Crystal record: Zn5S2Se2Te (Imm2)

Zn5S2Se2Te was modelled from Cd5S2Se2Te (Imm2; itself made from CdS by substitution) by replacing Cd by Zn.

PBEsol: plane-wave DFT (VASP), gave the structure
HSE06@PBE: hybrid DFT (GPAW), at the PBEsol geometry
SevenNet-l3i5: machine-learned potential, relaxed for itself

Computing times, on virtual CPUs of a shared server
Method | k-points | One run
PBEsol (VASP) | 6×6×6 | not given
GLLB-SC (GPAW) | 6×6×6 | 6.2 min on 2 CPUs
HSE06@PBE (GPAW) | 3×3×3 | 8 min on 4 CPUs
SevenNet-l3i5 | n/a | under 1 s on 1 CPU
One run is the wall time to compute the 10-atom cell from scratch, at fixed geometry with those k-points, plus any analysis of its bands, orbitals and charges, which differs between methods.

In a related crystal, the harmonic-mean hole mass still moved on a denser k-mesh. Spin-orbit coupling is left out of the properties listed below, though the crystal holds Te. The formation energy's elemental references include the S8 molecule.

The crystal is orthorhombic (Imm2). Its primitive cell in extended XYZ format, in Å:
10
Lattice="-3.9718 0 0 0 0 -5.5787 1.9859 -9.9609 -2.7894" pbc="T T T"
S -1.986 -5.873 -6.98
S 0 -4.088 -4.191
Se -1.986 -2.136 -1.397
Se 0 -7.825 -4.186
Zn 0 -5.891 -5.694
Zn -1.986 -4.07 -2.905
Zn 0 -2.213 -5.561
Zn -1.986 0 -2.568
Zn -1.986 -7.748 -2.772
Te 0 0 -4.193

Property | Method and value
Band gap (eV) | PBEsol gives 0.85, HSE06@PBE gives 1.86
Formation energy (eV/atom) | PBEsol gives −0.646, SevenNet-l3i5 gives −0.683
Volume per atom (Å³) | PBEsol gives 22.07, SevenNet-l3i5 gives 23.34
Bulk modulus (GPa) | SevenNet-l3i5 gives 59
Harmonic-mean electron mass (m_e) | PBEsol gives 0.111
Harmonic-mean hole mass (m_e) | PBEsol gives 0.40

In PBEsol the gap is nearly direct; the valence edge is mainly Te p and Se p; the conduction edge is mainly Zn s and S s.

At 0 K, SevenNet-l3i5 finds no imaginary vibration in a supercell of 80 atoms.